Relaxed structures: AlGaO3

Films of AlGaO3 with (100) faces were cut to different thicknesses. Each has the bulk's composition, and bare surfaces. Indices refer to the conventional cell of the ordered crystal (C2/m). The in-plane lattice was held at the bulk's, and all atoms relaxed.

AlGaO3 (C2/m), relaxed in PBE (SIESTA):
{"group": "C2/m", "cell": {"a": 12.252, "b": 3.037, "c": 5.777, "beta": 103.4}, "sites": [["Al", "4i", 0.0897, 0, 0.7945], ["Ga", "4i", 0.1561, 0.5, 0.3134], ["O", "4i", 0.011, 0.5, 0.7467], ["O", "4i", 0.1615, 0, 0.1006], ["O", "4i", 0.1711, 0, 0.5682]]}

The (100) surface of AlGaO3 (C2/m), 5.9 Å film, relaxed in PBE (SIESTA):
10
Lattice="3.0375 0 0 0 5.7765 0 0 0 17.0424" pbc="T T F"
O 1.519 1.587 6.494
O 1.519 4.153 6.494
Ga 0 2.87 6.801
Al 1.519 5.758 7.325
O 0 5.758 8.28
O 0 2.87 8.762
Al 1.519 2.87 9.718
Ga 0 5.758 10.241
O 1.519 1.265 10.548
O 1.519 4.475 10.548

The (100) surface of AlGaO3 (C2/m), 11.8 Å film, relaxed in PBE (SIESTA):
20
Lattice="3.0375 0 0 0 5.7765 0 0 0 22.9309" pbc="T T F"
O 1.519 1.57 6.485
O 1.519 4.155 6.466
Ga 0 2.865 6.745
Al 1.519 5.747 7.341
O 0 5.733 8.307
O 0 2.886 8.694
Al 1.519 2.853 9.624
Ga 0 0.035 10.312
O 1.519 1.281 10.455
O 1.519 4.42 10.523
O 0 5.634 12.408
O 0 2.997 12.476
Ga 1.519 4.242 12.618
Al 0 1.425 13.307
O 1.519 1.392 14.236
O 1.519 4.321 14.624
Al 0 4.307 15.59
Ga 1.519 1.412 16.186
O 0 2.707 16.446
O 0 0.122 16.465

The (100) surface of AlGaO3 (C2/m), 17.7 Å film, relaxed in PBE (SIESTA):
30
Lattice="3.0375 0 0 0 5.7765 0 0 0 28.8193" pbc="T T F"
O 1.519 4.158 6.431
O 1.519 1.571 6.453
Ga 0 2.868 6.707
Al 1.519 5.748 7.311
O 0 5.732 8.277
O 0 2.892 8.656
Al 1.519 2.854 9.582
Ga 0 0.046 10.288
O 1.519 1.283 10.409
O 1.519 4.416 10.494
O 0 5.64 12.376
O 0 2.977 12.47
Ga 1.519 4.231 12.564
Al 0 1.412 13.327
O 1.519 1.365 14.268
O 1.519 4.339 14.551
Al 0 4.291 15.492
Ga 1.519 1.472 16.255
O 0 2.726 16.349
O 0 0.063 16.443
O 1.519 1.288 18.325
O 1.519 4.421 18.411
Ga 0 5.657 18.532
Al 1.519 2.849 19.238
O 0 2.812 20.164
O 0 5.748 20.542
Al 1.519 5.732 21.508
Ga 0 2.836 22.112
O 1.519 1.545 22.388
O 1.519 4.132 22.367
